Tetragonal MgV2Ga4 from first principles

The starting structure is a calculated one, made by putting other elements into a structure from the Materials Project or the Crystallography Open Database and relaxing it with the learned potential PET-OMat.

How was it computed?
Structure relaxed by r2SCAN in our DFT code. Relaxed separately: the hybrid HSE06 (our DFT code) and PBEsol (our DFT code).

Computing times, on virtual CPUs of a shared AMD EPYC server
Method | k-points | One run
r2SCAN (our DFT code) | 8×8×8 | 24 s on 1 CPU
PBEsol (our DFT code) | 8×8×8 | 22 s on 1 CPU
r2SCAN-L (VASP) | 8×8×8 | not given
r2SCAN+rVV10 (our DFT code) | 8×8×8 | 29 s on 1 CPU
HSE06 (our DFT code) | 7×7×7 | 35 s on 6 CPUs
PBEsol+DMFT (w2dynamics) | 10×10×10 | not given
One run is the wall time to compute the 7-atom cell from scratch, at fixed geometry with those k-points, plus any analysis of its bands, orbitals and charges, which differs between methods. DMFT's k-points and times are for primitive cells, which can have fewer atoms, and one run covers its bands and all the iterations of its loop.

The resistivity is only the part that phonons cause in a perfect, ordered crystal, by the Boltzmann equation with harmonic phonons and no thermal expansion. In tests, half of 74 compounds measured 1.1 to 2 times r2SCAN's value, or 1.2 to 2.1 times PBEsol's, in part from their defects. A quarter measured more, carbides often several times as much, and a few about a third less than was computed. The mean over directions is the inverse of the mean conductivity, and is near a polycrystal's value. HSE06 tends to make a metal's bands too wide and its moments too large, so a GGA is often nearer to measurement. The density of states is a broadened average over interpolated bands, and can be 20% or more from the value at the Fermi level itself.

Where are the atoms?
Tetragonal, I4/mmm (No. 139), with a = 6.457 Å, c = 5.170 Å
Mg 2a (0, 0, 0)
V 4d (0, 1/2, 1/4)
Ga 8h (0.295, 0.295, 0)

What does the calculation predict?
Property | Method and value
Formation energy (eV/atom) | r2SCAN gives −0.216, HSE06 gives −0.237, PBEsol gives −0.208
Volume per atom (Å³) | r2SCAN gives 15.40, HSE06 gives 15.44, PBEsol gives 15.19
Resistivity from phonons at 300 K (mean over directions), in μΩ cm | r2SCAN gives 27.3, PBEsol gives 27.5
Bulk modulus (GPa) | HSE06 gives 120, PBEsol gives 119
Density of states at E_F (states/eV per atom) | r2SCAN gives 0.43, HSE06 gives 0.30, PBEsol gives 0.52

It has no band gap in r2SCAN, and the states at the Fermi level are mainly V d. It has none in HSE06 either. Dynamical mean-field theory (PBEsol+DMFT in w2dynamics; U = 4.9 eV and J = 0.64 eV on V d) describes the paramagnet at 600 K. Such results depend on U and J. The paramagnet is a Fermi liquid. It has a mass enhancement of 1.6 and no large unscreened d moment.

What is known of its stability?
At 0 K, r2SCAN finds no imaginary vibration in a supercell of 56 atoms.